Relaxed structures: Sc5Bi

Films of Sc5Bi with (100) faces were cut to different thicknesses. Each has the bulk's composition, and bare surfaces. The in-plane lattice was held at the bulk's, and all atoms relaxed.

The (100) surface of Sc5Bi (Cmmm), 4.5 Å film, relaxed in r2SCAN:
12
Lattice="14.399 0 0 0 4.5392 0 0 0 15.2335" pbc="T T F"
Sc 7.199 0 6.33
Sc 2.341 0 6.627
Sc 12.058 0 6.627
Bi 0 2.27 6.63
Sc 4.813 2.27 6.595
Sc 9.586 2.27 6.595
Sc 4.858 0 8.607
Sc 9.541 0 8.607
Sc 2.386 2.27 8.638
Bi 7.199 2.27 8.603
Sc 12.013 2.27 8.638
Sc 0 0 8.904

The (100) surface of Sc5Bi (Cmmm), 4.5 Å film, relaxed in PBEsol:
12
Lattice="13.9255 0 0 0 4.4845 0 0 0 15.2335" pbc="T T F"
Sc 6.963 0 6.327
Sc 2.243 0 6.639
Sc 11.682 0 6.639
Bi 0 2.242 6.613
Sc 4.642 2.242 6.573
Sc 9.283 2.242 6.573
Sc 4.719 0 8.595
Sc 9.206 0 8.595
Bi 6.963 2.242 8.621
Sc 2.32 2.242 8.661
Sc 11.605 2.242 8.661
Sc 0 0 8.907

The (100) surface of Sc5Bi (Cmmm), 6.7 Å film, relaxed in r2SCAN:
18
Lattice="14.399 0 0 0 4.5392 0 0 0 17.4671" pbc="T T F"
Sc 2.261 0 6.523
Sc 7.199 0 6.52
Sc 12.138 0 6.523
Bi 0 2.27 6.485
Sc 4.853 2.27 6.755
Sc 9.546 2.27 6.755
Sc 0 0 8.734
Sc 4.464 0 8.734
Sc 9.935 0 8.734
Sc 2.384 2.27 8.734
Bi 7.199 2.27 8.734
Sc 12.015 2.27 8.734
Sc 4.853 2.27 10.712
Sc 9.546 2.27 10.712
Sc 2.261 0 10.944
Sc 7.199 0 10.947
Sc 12.138 0 10.944
Bi 0 2.27 10.982

The (100) surface of Sc5Bi (Cmmm), 6.7 Å film, relaxed in PBEsol:
18
Lattice="13.9255 0 0 0 4.4845 0 0 0 17.4671" pbc="T T F"
Sc 2.199 0 6.549
Sc 6.963 0 6.479
Sc 11.727 0 6.549
Bi 0 2.242 6.48
Sc 4.704 2.242 6.711
Sc 9.221 2.242 6.711
Sc 0 0 8.734
Sc 4.404 0 8.734
Sc 9.522 0 8.734
Sc 2.323 2.242 8.734
Bi 6.963 2.242 8.734
Sc 11.603 2.242 8.734
Sc 4.704 2.242 10.756
Sc 9.221 2.242 10.756
Sc 2.199 0 10.918
Sc 11.727 0 10.918
Sc 6.963 0 10.988
Bi 0 2.242 10.987

The (100) surface of Sc5Bi (Cmmm), 8.9 Å film, relaxed in r2SCAN:
24
Lattice="14.399 0 0 0 4.5392 0 0 0 19.7006" pbc="T T F"
Sc 7.199 0 6.462
Sc 2.285 0 6.562
Sc 12.114 0 6.562
Bi 0 2.27 6.558
Sc 4.842 2.27 6.641
Sc 9.557 2.27 6.641
Sc 4.604 0 8.66
Sc 9.795 0 8.66
Sc 2.396 2.27 8.711
Bi 7.199 2.27 8.697
Sc 12.003 2.27 8.711
Sc 0 0 8.782
Sc 7.199 0 10.919
Sc 2.596 0 11.041
Sc 11.803 0 11.041
Bi 0 2.27 11.003
Sc 4.803 2.27 10.989
Sc 9.596 2.27 10.989
Sc 4.915 0 13.138
Sc 9.484 0 13.138
Sc 2.358 2.27 13.06
Bi 7.199 2.27 13.143
Sc 12.041 2.27 13.06
Sc 0 0 13.238

The (100) surface of Sc5Bi (Cmmm), 8.9 Å film, relaxed in PBEsol:
24
Lattice="13.9255 0 0 0 4.4845 0 0 0 19.7006" pbc="T T F"
Sc 6.963 0 6.5
Bi 0 2.242 6.522
Sc 2.212 0 6.571
Sc 11.714 0 6.571
Sc 4.681 2.242 6.642
Sc 9.245 2.242 6.642
Sc 4.482 0 8.68
Sc 9.444 0 8.68
Sc 2.311 2.242 8.713
Bi 6.963 2.242 8.709
Sc 11.614 2.242 8.713
Sc 0 0 8.759
Sc 6.963 0 10.942
Sc 2.481 0 11.021
Sc 11.444 0 11.021
Bi 0 2.242 10.991
Sc 4.651 2.242 10.988
Sc 9.274 2.242 10.988
Sc 4.751 0 13.129
Sc 9.175 0 13.129
Sc 2.282 2.242 13.058
Sc 11.644 2.242 13.058
Sc 0 0 13.201
Bi 6.963 2.242 13.179
